Relaxed structures: TiGeSi

In TiGeSi, every Ti atom was replaced by Zr or Hf. Each began in the structure of TiGeSi, and the atoms and the lattice relaxed within its symmetry.

ZrGeSi (C2/c), relaxed in PBEsol (VASP):
{"group": "C2/c", "cell": {"a": 5.136, "b": 8.745, "c": 5.199, "beta": 119.6}, "sites": [["Ge", "4e", 0, 0.4642, 0.75], ["Si", "4e", 0, 0.2186, 0.25], ["Zr", "4e", 0, 0.1262, 0.75]]}

ZrGeSi (C2/c), held on the lattice of TiGeSi, relaxed in PBEsol (VASP):
{"group": "C2/c", "cell": {"a": 4.872, "b": 8.363, "c": 4.95, "beta": 119.38}, "sites": [["Ge", "4e", 0, 0.2861, 0.75], ["Si", "4e", 0, 0.0325, 0.25], ["Zr", "4e", 0, 0.3762, 0.25]]}
